Trigonal In3AlGa2P3Sb3 from first principles

In3AlGa2P3Sb3 was derived from InGaAsSb (Cm; itself made from InSb by substitution) by replacing 33.3% of the Ga by Al in an ordered pattern, then replacing As by P, then rearranging the Al and Ga atoms into a pattern of space group P31c. The last HSE06 run on this cell left a force of 0.07 eV/Å and a stress of 1.1 GPa, so it isn't at rest in the electronic state that this run found.

VASP relaxed the cell in HSE06, with PBE PAW potentials (Al, P, Ga_d, In_d, Sb_GW), a 450 eV cutoff, Gaussian smearing of 0.02 eV, 25% exact exchange screened at 0.2 1/Å, and energies, forces and stresses corrected to twice the k-points along each axis by r2SCAN's change. A copy was also relaxed with r2SCAN (VASP).

Computing times, on virtual CPUs of a shared Intel Xeon server
Method | k-points | One run
HSE06 (VASP) | 2×2×2 | 13 min on 16 CPUs
r2SCAN (VASP) | 3×3×2 | 3.4 min on 8 CPUs
SCAN (VASP) | 3×3×2 | 10 min on 4 CPUs
HSEsol (VASP) | 2×2×1 | 3.1 min on 8 CPUs
One run is the wall time to compute the 24-atom cell from scratch, at fixed geometry with those k-points, plus any analysis of its bands, orbitals and charges, which differs between methods. Semilocal runs correct the energies, forces and stresses of HSE06 (VASP) for a coarse k-mesh, and a single run's time leaves them out.

Spin-orbit coupling is left out of the properties listed below, though the crystal holds Sb. The formation energy's elemental references include orthorhombic P. The HSE06 k-mesh is coarse, which can put its gap about 0.05 eV off.

data_In3AlGa2P3Sb3
_symmetry_space_group_name_H-M 'P31c'
_symmetry_Int_Tables_number 159
_cell_length_a 7.352
_cell_length_b 7.352
_cell_length_c 13.951
_cell_angle_alpha 90
_cell_angle_beta 90
_cell_angle_gamma 120
loop_
_atom_site_label
_atom_site_fract_x
_atom_site_fract_y
_atom_site_fract_z
Al1 0.6667 0.3333 0.0078
Ga1 0.3333 0.6667 0.0046
Ga2 0 0 0.0051
P1 0.6667 0.3333 0.1779
P2 0.3333 0.6667 0.1758
P3 0 0 0.1763
In1 0.3324 0.3336 0.2354
Sb1 0.3331 0.334 0.4379

At 0 K, PBEsol in the program VASP finds no imaginary vibration at the zone centre.

Property | HSE06 | r2SCAN
Band gap (eV) | 0.65 | 0.33
Formation energy (eV/atom) | −0.295 | −0.305
Volume per atom (Å³) | 27.21 | 27.32

In HSE06 the gap is direct in this ordered cell; the valence edge is mainly Sb p; the conduction edge is mainly In s and P s. PBEsol in the program VASP disagrees on the band gap, giving 0.00 eV. N12 in the program VASP disagrees on the formation energy, giving −0.140 eV/atom.